Relaxed structures: AlSnO3

Films of AlSnO3 with (11-20) faces were cut to different thicknesses. Each has the bulk's composition, and bare surfaces. Indices refer to the conventional cell of the ordered crystal (P-31m). The in-plane lattice was held at the bulk's, and all atoms relaxed.

The (11-20) surface of AlSnO3 (P-31m), 5.0 Å film, relaxed in r2SCAN:
20
Lattice="6.4586 0 0 0 8.6057 0 0 0 17.3131" pbc="T T F"
O 1.256 2.643 6.599
O 1.256 5.963 6.599
O 1.519 0 7.15
Sn 0.769 4.303 7.45
Al 0.357 1.392 7.47
Al 0.357 7.214 7.47
O 5.585 0 7.768
O 5.585 2.876 8.02
O 5.585 5.73 8.02
Sn 3.967 4.303 8.35
Sn 2.491 0 8.963
O 0.874 1.427 9.293
O 0.874 7.179 9.293
O 0.873 4.303 9.545
Al 6.102 2.911 9.843
Al 6.102 5.694 9.843
Sn 5.69 0 9.863
O 4.939 4.303 10.163
O 5.202 1.66 10.714
O 5.202 6.946 10.714

The (11-20) surface of AlSnO3 (P-31m), 5.0 Å film, relaxed in PBEsol:
20
Lattice="6.4328 0 0 0 8.6348 0 0 0 17.3131" pbc="T T F"
O 1.276 2.655 6.605
O 1.276 5.98 6.605
O 1.526 0 7.137
Sn 0.747 4.317 7.445
Al 0.362 1.397 7.474
Al 0.362 7.238 7.474
O 5.554 0 7.765
O 5.55 2.881 8.01
O 5.55 5.754 8.01
Sn 3.918 4.317 8.359
Sn 2.514 0 8.954
O 0.883 1.437 9.303
O 0.883 7.198 9.303
O 0.878 4.317 9.548
Al 6.071 2.92 9.84
Al 6.071 5.714 9.84
Sn 5.685 0 9.868
O 4.907 4.317 10.176
O 5.156 1.663 10.709
O 5.156 6.972 10.709

The (11-20) surface of AlSnO3 (P-31m), 7.5 Å film, relaxed in r2SCAN:
30
Lattice="6.4586 0 0 0 8.6057 0 0 0 19.8058" pbc="T T F"
Sn 4.722 4.303 7.461
O 0.707 0 7.783
O 3.032 2.831 7.86
O 3.032 5.775 7.86
O 3.024 0 8.132
O 0.471 2.748 8.091
O 0.471 5.858 8.091
Sn 1.744 4.303 8.241
Sn 5.095 0 8.342
Al 1.844 1.375 8.291
Al 1.844 7.23 8.291
O 5.239 4.303 9.576
O 5.063 1.493 9.748
O 5.063 7.113 9.748
Al 0 2.68 9.903
Al 0 5.926 9.903
O 1.395 1.493 10.058
O 1.395 7.113 10.058
O 1.22 4.303 10.23
Sn 1.363 0 11.464
Al 4.614 1.375 11.515
Al 4.614 7.23 11.515
Sn 4.714 4.303 11.565
O 3.434 0 11.674
O 5.988 2.748 11.715
O 5.988 5.858 11.715
O 3.427 2.831 11.946
O 3.427 5.775 11.946
O 5.752 0 12.023
Sn 1.737 4.303 12.344

The (11-20) surface of AlSnO3 (P-31m), 7.5 Å film, relaxed in PBEsol:
30
Lattice="6.4328 0 0 0 8.6348 0 0 0 19.8058" pbc="T T F"
Sn 4.759 4.317 7.455
O 0.685 0 7.722
O 3.003 2.821 7.79
O 3.003 5.813 7.79
O 3.01 0 8.061
O 0.423 2.777 8.06
O 0.423 5.858 8.06
Al 1.823 1.383 8.235
Sn 1.75 4.317 8.204
Al 1.823 7.252 8.235
Sn 5.068 0 8.398
O 5.205 4.317 9.602
O 5.032 1.511 9.794
O 5.032 7.123 9.794
Al 0 2.712 9.903
Al 0 5.923 9.903
O 1.401 1.511 10.012
O 1.401 7.123 10.012
O 1.228 4.317 10.204
Sn 1.364 0 11.408
Al 4.61 1.383 11.571
Sn 4.683 4.317 11.602
Al 4.61 7.252 11.571
O 3.423 0 11.745
O 6.01 2.777 11.746
O 6.01 5.858 11.746
O 3.429 2.821 12.016
O 3.429 5.813 12.016
O 5.748 0 12.084
Sn 1.673 4.317 12.351
